Crystal record: CeAgOS (P4/nmm)

This crystal was modelled from CeCuOS (P4/nmm) by replacing Cu by Ag.

Structure relaxed by PBEsol in the program VASP. Also run on that structure: r2SCAN (VASP). Relaxed separately: the machine-learned potential MACE-MPA-0.

Computing times, on virtual CPUs of a shared Intel Xeon server
Method | k-points | One run
PBEsol (VASP) | 10×10×5 | 1.9 min on 6 CPUs
r2SCAN (VASP) | 10×10×5 | 6.6 min on 6 CPUs
HSE06 (VASP) | 6×6×3 | 54 min on 16 CPUs
MACE-MPA-0 | n/a | under 1 s on 1 CPU
One run is the wall time to compute the 8-atom cell from scratch, at fixed geometry with those k-points, plus any analysis of its bands, orbitals and charges, which differs between methods.

A machine-learned potential finds that this structure, once disturbed, distorts and gains at least 16 meV per atom. The formation energy's elemental references include the S8 molecule. The density of states is a broadened average over interpolated bands, and can be 20% or more from the value at the Fermi level itself. The spins were started parallel, and another order may lie lower.

Property | Method and value
Formation energy (eV/atom) | PBEsol gives −1.932, MACE-MPA-0 gives −1.973
Spin moment per atom (μB) | PBEsol gives 0.25, r2SCAN gives 0.25
Volume per atom (Å³) | PBEsol gives 17.06, MACE-MPA-0 gives 17.87
Bulk modulus (GPa) | MACE-MPA-0 gives 78
Density of states within 0.4 eV of E_F (states/eV per atom) | r2SCAN gives 0.77

It has no band gap in PBEsol.

At 0 K, MACE-MPA-0 finds no imaginary vibration in a supercell of 32 atoms.

The crystal is tetragonal (P4/nmm). Its primitive cell in extended XYZ format, in Å:
8
Lattice="3.9209 0 0 0 3.9209 0 0 0 8.8766" pbc="T T T"
O 0 0 4.438
O 1.96 1.96 4.438
S 1.96 0 7.062
S 0 1.96 1.815
Ag 0 0 0
Ag 1.96 1.96 0
Ce 1.96 0 3.199
Ce 0 1.96 5.678